Relaxed structures: MgHgI4

Sheets with different numbers of (001) layers were taken from layered MgHgI4, stacked as in the bulk. Indices refer to the conventional cell of the ordered crystal (P21/m). On the tetragonal axes of the simpler crystal in which Mg and Hg aren't told apart, (001) is of the type {001}. Each sheet stands free in vacuum, and its atoms and in-plane lattice relaxed.

A sheet of MgHgI4 (P21/m), 1 layer, relaxed in PBE+D3(BJ) (VASP):
6
Lattice="4.3185 0 0 0 8.5944 0 0 0 16.601" pbc="T T F"
I 1.08 3.268 6.484
I 1.08 7.478 6.484
Mg 1.08 5.373 8.239
Hg 1.08 1.076 8.292
I 3.239 5.373 9.934
I 3.239 1.076 10.137

A sheet of MgHgI4 (P21/m), 2 layers, relaxed in PBE+D3(BJ) (VASP):
12
Lattice="4.3472 0 0 0 8.6005 0 0 0 22.8322" pbc="T T F"
I 1.087 3.266 6.464
I 1.087 7.476 6.456
Mg 1.087 5.374 8.211
Hg 1.087 1.067 8.268
I 3.26 5.386 9.891
I 3.26 1.067 10.086
I 1.087 3.231 12.746
I 1.087 7.512 12.941
Hg 3.26 3.231 14.564
Mg 3.26 7.525 14.621
I 3.26 1.032 16.368
I 3.26 5.423 16.376
